Relaxed structures: Cu3Ge

Films of Cu3Ge with (100) faces were cut to different thicknesses. Each has the bulk's composition, and bare surfaces. The in-plane lattice was held at the bulk's, and all atoms relaxed.

Cu3Ge (I4/mmm), relaxed in r2SCAN:
{"group": "I4/mmm", "cell": {"a": 3.683, "c": 7.295}, "sites": [["Cu", "2a", 0, 0, 0], ["Cu", "4d", 0, 0.5, 0.25], ["Ge", "2b", 0, 0, 0.5]]}

The (100) surface of Cu3Ge (I4/mmm), 3.7 Å film, relaxed in r2SCAN:
8
Lattice="3.6827 0 0 0 7.2945 0 0 0 14.8326" pbc="T T F"
Ge 1.841 0 6.512
Cu 0 1.846 6.571
Cu 1.841 3.647 6.595
Cu 0 5.449 6.571
Cu 0 0 8.237
Cu 1.841 1.801 8.262
Ge 0 3.647 8.32
Cu 1.841 5.493 8.262

The (100) surface of Cu3Ge (I4/mmm), 3.7 Å film, relaxed in PBEsol:
8
Lattice="3.6655 0 0 0 7.2783 0 0 0 14.8326" pbc="T T F"
Ge 1.833 0 6.507
Cu 0 1.844 6.57
Cu 1.833 3.639 6.591
Cu 0 5.434 6.57
Cu 0 0 8.242
Cu 1.833 1.795 8.263
Ge 0 3.639 8.325
Cu 1.833 5.483 8.263

The (100) surface of Cu3Ge (I4/mmm), 7.3 Å film, relaxed in r2SCAN:
16
Lattice="3.6827 0 0 0 7.2945 0 0 0 18.4978" pbc="T T F"
Ge 1.841 0 6.422
Cu 0 1.701 6.613
Cu 1.841 3.647 6.64
Cu 0 5.594 6.613
Ge 0 3.647 8.23
Cu 1.841 1.71 8.338
Cu 1.841 5.585 8.338
Cu 0 0 8.524
Cu 1.841 3.647 9.974
Cu 0 1.937 10.16
Cu 0 5.357 10.16
Ge 1.841 0 10.268
Cu 0 0 11.858
Cu 1.841 1.947 11.885
Cu 1.841 5.348 11.885
Ge 0 3.647 12.076

The (100) surface of Cu3Ge (I4/mmm), 7.3 Å film, relaxed in PBEsol:
16
Lattice="3.6655 0 0 0 7.2783 0 0 0 18.4978" pbc="T T F"
Ge 1.833 0 6.432
Cu 0 1.715 6.621
Cu 1.833 3.639 6.643
Cu 0 5.563 6.621
Ge 0 3.639 8.246
Cu 1.833 1.709 8.344
Cu 1.833 5.569 8.344
Cu 0 0 8.511
Cu 1.833 3.639 9.987
Cu 0 1.93 10.154
Cu 0 5.349 10.154
Ge 1.833 0 10.251
Cu 0 0 11.855
Cu 1.833 1.924 11.877
Cu 1.833 5.354 11.877
Ge 0 3.639 12.066

The (100) surface of Cu3Ge (I4/mmm), 11.0 Å film, relaxed in r2SCAN:
24
Lattice="3.6827 0 0 0 7.2945 0 0 0 22.163" pbc="T T F"
Ge 1.841 0 6.381
Cu 0 1.76 6.59
Cu 0 5.535 6.59
Cu 1.841 3.647 6.654
Ge 0 3.647 8.277
Cu 0 0 8.379
Cu 1.841 1.745 8.366
Cu 1.841 5.55 8.366
Cu 1.841 3.647 10.084
Ge 1.841 0 10.182
Cu 0 1.849 10.194
Cu 0 5.446 10.194
Cu 1.841 1.799 11.969
Ge 0 3.647 11.981
Cu 1.841 5.496 11.969
Cu 0 0 12.079
Cu 0 1.903 13.797
Cu 1.841 3.647 13.784
Cu 0 5.392 13.797
Ge 1.841 0 13.886
Cu 0 0 15.509
Cu 1.841 1.888 15.573
Cu 1.841 5.407 15.573
Ge 0 3.647 15.782

The (100) surface of Cu3Ge (I4/mmm), 11.0 Å film, relaxed in PBEsol:
24
Lattice="3.6655 0 0 0 7.2783 0 0 0 22.163" pbc="T T F"
Ge 1.833 0 6.405
Cu 0 1.765 6.613
Cu 0 5.513 6.613
Cu 1.833 3.639 6.659
Ge 0 3.639 8.296
Cu 0 0 8.39
Cu 1.833 1.75 8.381
Cu 1.833 5.529 8.381
Cu 1.833 3.639 10.101
Ge 1.833 0 10.182
Cu 0 1.844 10.198
Cu 0 5.434 10.198
Cu 1.833 1.795 11.965
Ge 0 3.639 11.981
Cu 1.833 5.483 11.965
Cu 0 0 12.062
Cu 0 1.889 13.782
Cu 1.833 3.639 13.773
Cu 0 5.389 13.782
Ge 1.833 0 13.867
Cu 0 0 15.504
Cu 1.833 1.874 15.55
Cu 1.833 5.404 15.55
Ge 0 3.639 15.758

The (100) surface of Cu3Ge (I4/mmm), 14.7 Å film, relaxed in r2SCAN:
32
Lattice="3.6827 0 0 0 7.2945 0 0 0 25.8282" pbc="T T F"
Ge 1.841 0 6.395
Cu 0 1.755 6.584
Cu 1.841 3.647 6.618
Cu 0 5.54 6.584
Ge 0 3.647 8.264
Cu 0 0 8.38
Cu 1.841 1.761 8.351
Cu 1.841 5.534 8.351
Cu 1.841 3.647 10.096
Ge 1.841 0 10.17
Cu 0 1.853 10.181
Cu 0 5.441 10.181
Cu 0 0 12.01
Cu 1.841 1.823 11.992
Ge 0 3.647 11.984
Cu 1.841 5.472 11.992
Ge 1.841 0 13.844
Cu 0 1.824 13.837
Cu 1.841 3.647 13.818
Cu 0 5.47 13.837
Cu 1.841 1.794 15.647
Cu 1.841 5.501 15.647
Cu 0 0 15.732
Ge 0 3.647 15.659
Cu 1.841 3.647 17.448
Cu 0 1.886 17.477
Cu 0 5.408 17.477
Ge 1.841 0 17.564
Cu 0 0 19.21
Cu 1.841 1.892 19.245
Cu 1.841 5.402 19.245
Ge 0 3.647 19.434

The (100) surface of Cu3Ge (I4/mmm), 14.7 Å film, relaxed in PBEsol:
32
Lattice="3.6655 0 0 0 7.2783 0 0 0 25.8282" pbc="T T F"
Ge 1.833 0 6.425
Cu 0 1.762 6.612
Cu 1.833 3.639 6.63
Cu 0 5.516 6.612
Ge 0 3.639 8.293
Cu 0 0 8.399
Cu 1.833 1.764 8.375
Cu 1.833 5.515 8.375
Cu 1.833 3.639 10.121
Ge 1.833 0 10.181
Cu 0 1.848 10.196
Cu 0 5.43 10.196
Cu 0 0 12.011
Cu 1.833 1.819 11.999
Ge 0 3.639 11.99
Cu 1.833 5.459 11.999
Ge 1.833 0 13.838
Cu 0 1.82 13.83
Cu 1.833 3.639 13.818
Cu 0 5.458 13.83
Cu 1.833 1.791 15.633
Ge 0 3.639 15.647
Cu 1.833 5.487 15.633
Cu 0 0 15.707
Cu 1.833 3.639 17.429
Ge 1.833 0 17.535
Cu 0 1.876 17.454
Cu 0 5.403 17.454
Cu 0 0 19.198
Cu 1.833 1.877 19.216
Cu 1.833 5.401 19.216
Ge 0 3.639 19.403
